Crystal record: Y2VAsO8 (I-4)

This crystal was modelled from YVO4 (I41/a) by replacing 50% of the V by As in an ordered pattern.

Method
Structure relaxed by r2SCAN in the program VASP. Relaxed separately: the hybrid HSE06 (VASP), PBEsol (VASP) and the machine-learned potential PET-MAD-S 1.6.

Computing times, on virtual CPUs of a shared Intel Xeon server
Method | k-points | One run
r2SCAN (VASP) | 5×5×5 | not given
PBEsol (VASP) | 5×5×5 | not given
SCAN (GPAW) | 5×5×5 | 15 min on 6 CPUs
r2SCANh (VASP) | 3×3×3 | not given
HSE06 (VASP) | 3×3×3 | not given
PET-MAD-S 1.6 | n/a | under 1 s on 1 CPU
One run is the wall time to compute the 12-atom cell from scratch, at fixed geometry with those k-points, plus any analysis of its bands, orbitals and charges, which differs between methods. Semilocal runs correct the energies, forces and stresses of r2SCANh (VASP) and HSE06 (VASP) for a coarse k-mesh, and a single run's time leaves them out.

The HSE06 k-mesh is coarse, which can put its gap about 0.05 eV off.

Structure
data_Y2VAsO8
_symmetry_space_group_name_H-M 'I-4'
_symmetry_Int_Tables_number 82
_cell_length_a 5.02
_cell_length_b 5.02
_cell_length_c 11.195
_cell_angle_alpha 90
_cell_angle_beta 90
_cell_angle_gamma 90
loop_
_atom_site_label
_atom_site_fract_x
_atom_site_fract_y
_atom_site_fract_z
O1 0.2562 0.1459 0.4201
O2 0.1476 0.2514 0.1701
As1 0 0.5 0.25
V1 0 0 0.5
Y1 0.5 0 0.25
Y2 0 0 0

Y has 8 O at 2.34 to 2.40 Å; V has 4 O at 1.73 Å; As has 4 O at 1.70 Å.

Stability
At 0 K, PBEsol finds no imaginary vibration at the zone centre.

Properties
Property | Method and value
Band gap (eV) | r2SCAN gives 3.35, HSE06 gives 4.77, PBEsol gives 2.95
Formation energy (eV/atom) | r2SCAN gives −2.988, HSE06 gives −2.850, PBEsol gives −2.793
Volume per atom (Å³) | r2SCAN gives 11.76, HSE06 gives 11.69, PBEsol gives 11.60, PET-MAD-S 1.6 gives 11.75
Mean static permittivity | PBEsol gives 14.8
Bulk modulus (GPa) | r2SCAN gives 158, PBEsol gives 156, PET-MAD-S 1.6 gives 152
Mean electronic permittivity | PBEsol gives 4.61

In r2SCAN the gap is nearly direct; the valence edge is mainly O p; the conduction edge is mainly V d.